Computed properties of W6Mo3Cr3C2N10 (Cm)

W6Mo3Cr3C2N10 was built from W2MoCrN4 (P-6m2; itself made from MoN by substitution) by rearranging the Cr and Mo atoms into a pattern of space group P-62m, then replacing 16.7% of the N by C in an ordered pattern.

The geometry is from PBEsol (our DFT code, 420 eV cutoff) under symmetry constraints. Single-point runs followed with the hybrid HSE06 (our DFT code).

Computing times, on virtual CPUs of a shared AMD EPYC server
Method | k-points | One run
PBEsol (our DFT code) | 8×8×3 | 96 s on 2 CPUs
r2SCAN (our DFT code) | 8×8×3 | 85 s on 2 CPUs
HSE12s (our DFT code) | 5×5×2 | 2.7 min on 4 CPUs
HSE06 (our DFT code) | 8×8×3 | 3.9 min on 12 CPUs
HSE06 (VASP) | 5×5×2 | not given
PBEsol+DMFT (w2dynamics) | 8×8×4 | not given
One run is the wall time to compute the 24-atom cell from scratch, at fixed geometry with those k-points, plus any analysis of its bands, orbitals and charges, which differs between methods. DMFT's k-points and times are for primitive cells, which can have fewer atoms, and one run covers its bands and all the iterations of its loop.

The properties listed below are for a state with no moment on Cr. The formation energy's elemental references include diamond-cubic C. HSE06 tends to make a metal's bands too wide and its moments too large, so a GGA is often nearer to measurement. The density of states is a broadened average over interpolated bands, and can be 20% or more from the value at the Fermi level itself.

Monoclinic, Cm (No. 8), with a = 4.847 Å, b = 8.398 Å, c = 11.166 Å, β = 90.2°
C 2a (0.994, 0, 0.1204), 2a (0.326, 0, 0.6161)
N 4b (0.004, 0.337, 0.1208), 2a (0.324, 0, 0.3837), 4b (0.339, 0.330, 0.3834), 4b (0.337, 0.329, 0.6165), 2a (0.997, 0, 0.8794), 4b (0.003, 0.338, 0.8795)
Cr 4b (0.167, 0.166, 0.5006), 2a (0.668, 0, 0.0009)
Mo 2a (0.668, 0, 0.5001), 4b (0.167, 0.167, 0.0003)
W 4b (0.164, 0.166, 0.2536), 2a (0.667, 0, 0.2491), 4b (0.166, 0.166, 0.7454), 2a (0.664, 0, 0.7501)

At 0 K, the machine-learned potential PET-OMat-S finds no imaginary vibration at the zone centre. Its PBEsol energy of mixing from W2MoCrN4 and W2MoCrC4 in the P-62m structure is −25 meV/atom.

Property | PBEsol | HSE06
Formation energy (eV/atom) | −0.440 | n/a
Volume per atom (Å³) | 9.47 | n/a
Density of states within 0.4 eV of E_F (states/eV per atom) | 0.46 | 0.35

It has no band gap in PBEsol, and the states at the Fermi level are mainly Cr d and W d. It has none in HSE06 either. r2SCAN in our DFT code disagrees on the formation energy, giving −0.306 eV/atom. Dynamical mean-field theory (PBEsol+DMFT in w2dynamics; U = 5.7 eV and J = 0.7 eV on Cr d; U = 3.7 eV and J = 0.53 eV on Mo d; a static U of 6 eV on N p) describes the paramagnet at 600 K. Such results depend on U and J, and some true Mott insulators stay metals. The paramagnet is a Fermi liquid. It has a mass enhancement of 1.2 and no large unscreened d moment.